Relaxed structures: Pb2GeBr6

Sheets with different numbers of (0001) layers were taken from layered Pb2GeBr6, stacked as in the bulk. Each sheet stands free in vacuum, and its atoms and in-plane lattice relaxed.

A sheet of Pb2GeBr6 (P-31m), 1 layer, relaxed in r2SCAN+rVV10:
9
Lattice="7.3616 0 0 -3.6808 6.3753 0 0 0 16.3648" pbc="T T F"
Br 2.29 0 6.519
Br -1.145 1.983 6.519
Br 2.536 4.392 6.519
Ge 0 0 8.182
Pb 3.681 2.125 8.182
Pb 0 4.25 8.182
Br 5.072 0 9.846
Br 1.145 1.983 9.846
Br -2.536 4.392 9.846

A sheet of Pb2GeBr6 (P-31m), 1 layer, relaxed in rVV10:
9
Lattice="7.4412 0 0 -3.7206 6.4443 0 0 0 16.3648" pbc="T T F"
Br 2.321 0 6.48
Br -1.161 2.01 6.48
Br 2.56 4.434 6.48
Ge 0 0 8.182
Pb 3.721 2.148 8.182
Pb 0 4.296 8.182
Br 5.12 0 9.885
Br 1.161 2.01 9.885
Br -2.56 4.434 9.885

A sheet of Pb2GeBr6 (P-31m), 2 layers, relaxed in r2SCAN+rVV10:
18
Lattice="7.4163 0 0 -3.7082 6.4227 0 0 0 22.6453" pbc="T T F"
Br 2.189 0 6.495
Br -1.094 1.896 6.495
Br 2.614 4.527 6.495
Ge 0 0 8.039
Pb 3.708 2.141 8.191
Pb 0 4.282 8.191
Br 4.951 0 9.815
Br 1.233 2.135 9.815
Br -2.476 4.288 9.815
Br 2.465 0 12.83
Br -1.233 2.135 12.83
Br 2.476 4.288 12.83
Pb 3.708 2.141 14.454
Pb 0 4.282 14.454
Ge 0 0 14.606
Br 5.228 0 16.15
Br 1.094 1.896 16.15
Br -2.614 4.527 16.15

A sheet of Pb2GeBr6 (P-31m), 2 layers, relaxed in rVV10:
18
Lattice="7.46 0 0 -3.73 6.4605 0 0 0 22.6453" pbc="T T F"
Br 2.284 0 6.482
Br -1.142 1.978 6.482
Br 2.588 4.483 6.482
Ge 0 0 8.16
Pb 3.73 2.154 8.178
Pb 0 4.307 8.178
Br 5.079 0 9.872
Br 1.191 2.062 9.872
Br -2.539 4.398 9.872
Br 2.381 0 12.774
Br -1.191 2.062 12.774
Br 2.539 4.398 12.774
Ge 0 0 14.485
Pb 3.73 2.154 14.467
Pb 0 4.307 14.467
Br 5.176 0 16.164
Br 1.142 1.978 16.164
Br -2.588 4.483 16.164

A sheet of Pb2GeBr6 (P-31m), 4 layers, relaxed in r2SCAN+rVV10:
36
Lattice="7.4459 0 0 -3.7229 6.4483 0 0 0 35.2062" pbc="T T F"
Br 2.151 0 6.485
Br -1.076 1.863 6.485
Br 2.647 4.585 6.485
Ge 0 0 8.007
Pb 3.723 2.149 8.178
Pb 0 4.299 8.178
Br 4.871 0 9.812
Br 1.287 2.23 9.812
Br -2.436 4.218 9.812
Br 2.2 0 12.811
Br -1.1 1.905 12.811
Br 2.623 4.543 12.811
Ge 0 0 14.365
Pb 3.723 2.149 14.478
Pb 0 4.299 14.478
Br 4.972 0 16.101
Br 1.237 2.142 16.101
Br -2.486 4.306 16.101
Br 2.474 0 19.105
Br -1.237 2.142 19.105
Br 2.486 4.306 19.105
Pb 3.723 2.149 20.729
Pb 0 4.299 20.729
Ge 0 0 20.841
Br 5.246 0 22.395
Br 1.1 1.905 22.395
Br -2.623 4.543 22.395
Br 2.575 0 25.394
Br -1.287 2.23 25.394
Br 2.436 4.218 25.394
Pb 3.723 2.149 27.028
Pb 0 4.299 27.028
Ge 0 0 27.199
Br 5.295 0 28.721
Br 1.076 1.863 28.721
Br -2.647 4.585 28.721

A sheet of Pb2GeBr6 (P-31m), 4 layers, relaxed in rVV10:
36
Lattice="7.4692 0 0 -3.7346 6.4685 0 0 0 35.2062" pbc="T T F"
Br 2.271 0 6.495
Br -1.135 1.967 6.495
Br 2.599 4.502 6.495
Ge 0 0 8.169
Pb 3.735 2.156 8.186
Pb 0 4.312 8.186
Br 5.065 0 9.88
Br 1.202 2.083 9.88
Br -2.532 4.386 9.88
Br 2.329 0 12.779
Br -1.165 2.017 12.779
Br 2.57 4.451 12.779
Ge 0 0 14.467
Pb 3.735 2.156 14.465
Pb 0 4.312 14.465
Br 5.12 0 16.156
Br 1.175 2.034 16.156
Br -2.56 4.434 16.156
Br 2.349 0 19.051
Br -1.175 2.034 19.051
Br 2.56 4.434 19.051
Ge 0 0 20.739
Pb 3.735 2.156 20.741
Pb 0 4.312 20.741
Br 5.14 0 22.427
Br 1.165 2.017 22.427
Br -2.57 4.451 22.427
Br 2.405 0 25.327
Br -1.202 2.083 25.327
Br 2.532 4.386 25.327
Ge 0 0 27.037
Pb 3.735 2.156 27.02
Pb 0 4.312 27.02
Br 5.198 0 28.711
Br 1.135 1.967 28.711
Br -2.599 4.502 28.711
